CoBi (P63/mmc)

This crystal was built from CoAs (Pnma) by relaxing it anew from a structure of space group P63/mmc, then replacing As by Bi.

We optimised the atoms and lattice with plane-wave r2SCAN in VASP, keeping the symmetry. For comparison we relaxed it with PBEsol (GPAW), the machine-learned potential PET-OMat-S and LDA (VASP).

Computing times, on virtual CPUs of a shared Intel Xeon server
Method | k-points | One run
r2SCAN (VASP) | 12×12×7 | not given
r2SCAN (GPAW) | 12×12×7 | 3 min on 6 CPUs
PBEsol (GPAW) | 12×12×7 | 97 s on 2 CPUs
LDA (VASP) | 12×12×7 | not given
LAK (VASP) | 12×12×7 | not given
PET-OMat-S | n/a | under 1 s on 1 CPU
One run is the wall time to compute the 4-atom cell from scratch, at fixed geometry with those k-points, plus any analysis of its bands, orbitals and charges, which differs between methods.

The properties listed below are for a state with no moment on Co. The Fermi velocity is from interpolated bands, which at times puts it 10 to 20% too low. The density of states is a broadened average over interpolated bands, and can be 20% or more from the value at the Fermi level itself.

The crystal is hexagonal (P63/mmc). Its primitive cell in POSCAR format:
CoBi
1.0
4.0101 0 0
-2.005 3.4728 0
0 0 5.3006
Co Bi
2 2
Direct
0 0 0
0 0 0.5
0.6667 0.3333 0.75
0.3333 0.6667 0.25

Property | r2SCAN | PBEsol | PET-OMat-S | LDA
Formation energy (eV/atom) | 0.348 | 0.156 | 0.236 | 0.123
Volume per atom (Å³) | 18.45 | 18.02 | 18.98 | 17.66
Bulk modulus (GPa) | n/a | n/a | 88 | n/a
Density of states at E_F (states/eV per atom) | 0.76 | 0.82 | n/a | 0.77
Highest phonon at Γ (cm⁻¹) | n/a | n/a | 197 | n/a
Mean Fermi velocity (10⁵ m/s) | 4.7 | 4.4 | n/a | 4.6

It has no band gap in r2SCAN, and the states at the Fermi level are mainly Co d.

At 0 K, local-orbital AM05 in the program SIESTA finds no imaginary vibration at the zone centre. In r2SCAN it is unstable against its elements.